Relaxed structures: CoNiAl2

In CoNiAl2, every Ni atom was replaced by Rh or Pt. Each began in the structure of CoNiAl2, and the atoms and the lattice relaxed within its symmetry.

CoRhAl2 (Imm2), held on the lattice of CoNiAl2, relaxed in PBE (VASP):
{"group": "Imm2", "cell": {"a": 4.059, "b": 5.773, "c": 12.188}, "sites": [["Al", "4d", 0, 0.2449, 0.8362], ["Al", "4d", 0, 0.2465, 0.1702], ["Al", "4d", 0, 0.2586, 0.4937], ["Co", "2a", 0, 0, 0.0001], ["Co", "2a", 0, 0, 0.3339], ["Co", "2b", 0, 0.5, 0.3328], ["Rh", "2a", 0, 0, 0.6666], ["Rh", "2b", 0, 0.5, 0.6669], ["Rh", "2b", 0, 0.5, 0.9996]]}
